Computed properties of Cs4SeTe (R-3m)

Cs4SeTe was modelled from Rb4SeTe (R-3m) by replacing Rb by Cs.

We optimised the atoms and lattice with plane-wave r2SCAN in VASP, keeping the symmetry. We then ran the hybrid HSE06 (VASP) on the result. For comparison we relaxed it with PBEsol (VASP) and the machine-learned potential PET-OMat-S.

Computing times, on virtual CPUs of a shared Intel Xeon server
Method | k-points | One run
r2SCAN (VASP) | 5×5×5 | not given
PBEsol (VASP) | 5×5×5 | not given
r2SCAN+D3(BJ) (GPAW) | 5×5×5 | 8.9 min on 8 CPUs
HSE06 (VASP) | 3×3×3 | not given
DD-r2SCANH (VASP) | 3×3×3 | not given
PET-OMat-S | n/a | under 1 s on 1 CPU
One run is the wall time to compute the 6-atom cell from scratch, at fixed geometry with those k-points, plus any analysis of its bands, orbitals and charges, which differs between methods. One run of DD-r2SCANH (VASP) leaves out the run for its permittivity.

Spin-orbit coupling is left out of the properties listed below, though the crystal holds Te.

The crystal is trigonal, R-3m (No. 166, hexagonal axes), with a = 6.156 Å, c = 30.222 Å. Its sites are Se 3b (0, 0, 1/2); Cs 6c (0, 0, 0.1289), 6c (0, 0, 0.3794); Te 3a (0, 0, 0).

At 0 K, r2SCAN finds no imaginary vibration at the zone centre.

Band gap (eV): r2SCAN gives 2.13, HSE06 gives 2.53, PBEsol gives 1.82
Formation energy (eV/atom): r2SCAN gives −1.257, PBEsol gives −1.058, PET-OMat-S gives −1.064
Volume per atom (Å³): r2SCAN gives 55.11, PBEsol gives 52.15, PET-OMat-S gives 56.15
Mean static permittivity: PBEsol gives 6.6
Bulk modulus (GPa): PBEsol gives 12, PET-OMat-S gives 11
Harmonic-mean electron mass (m_e): r2SCAN gives 0.339, PBEsol gives 0.319
Long-wavelength refractive index: PBEsol gives 1.92
Shear modulus (GPa): PBEsol gives 5, PET-OMat-S gives 4
Debye temperature from elasticity (K): PBEsol gives 96, PET-OMat-S gives 90

In r2SCAN the gap is indirect; the valence edge is mainly Te p and Se p; the conduction edge is mainly Cs s and Te s. The hybrid DD-r2SCANH in the program VASP disagrees on the band gap, giving 3.48 eV. HLE16 in the program VASP disagrees on the harmonic-mean electron mass, giving 0.431 m_e.